Computed properties of Ti5W (C2/m)

Ti5W was built from V5W (C2/m) by replacing V by Ti.

The geometry is from PBEsol (420 eV cutoff) under symmetry constraints. Values from the hybrid HSE03, the machine-learned potential PET-OMat-S and r2SCAN follow a separate relaxation.

Computing times, on virtual CPUs of a shared AMD EPYC server
Method | k-points | One run
PBEsol | 12×12×6 | 62 s on 1 CPU
r2SCAN | 12×12×6 | 71 s on 1 CPU
HSE03 | 10×10×5 | 52 s on 6 CPUs
PET-OMat-S | n/a | under 1 s on 1 CPU
One run is the wall time to compute the 6-atom cell from scratch, at fixed geometry with those k-points, plus any analysis of its bands, orbitals and charges, which differs between methods.

HSE03 tends to make a metal's bands too wide and its moments too large, so a GGA is often nearer to measurement. HSE03 is the screened hybrid HSE with about the range that was first printed for it, which is shorter than HSE06's. The density of states is a broadened average over interpolated bands, and can be 20% or more from the value at the Fermi level itself.

Formation energy (eV/atom): PBEsol gives 0.034, PET-OMat-S gives 0.037, r2SCAN gives 0.054
Volume per atom (Å³): PBEsol gives 16.39, HSE03 gives 17.07, PET-OMat-S gives 17.08, r2SCAN gives 16.98
Bulk modulus (GPa): PBEsol gives 127, PET-OMat-S gives 110, r2SCAN gives 123
Density of states at E_F (states/eV per atom): PBEsol gives 1.67, HSE03 gives 1.15, r2SCAN gives 1.55
Shear modulus (GPa): PBEsol gives 47, PET-OMat-S gives 37, r2SCAN gives 48
Debye temperature from elasticity (K): PBEsol gives 336, PET-OMat-S gives 303, r2SCAN gives 343
Highest phonon at Γ (cm⁻¹): PBEsol gives 266, PET-OMat-S gives 251, r2SCAN gives 269

It has no band gap in PBEsol, and the states at the Fermi level are mainly Ti d. It has none in HSE03 either.

At 0 K, PBEsol finds it unstable, with imaginary vibration at the zone centre (down to 56i cm⁻¹). In PBEsol it is unstable against its elements.

{"space_group": "C2/m (No. 12)", "abc_angstrom": [10.034, 3.179, 6.547], "angles": [90, 109.66, 90], "sites": [["Ti", "2a", 0, 0, 0], ["Ti", "4i", 0.3348, 0, 0.184], ["Ti", "4i", 0.3463, 0, 0.6519], ["W", "2c", 0, 0, 0.5]]}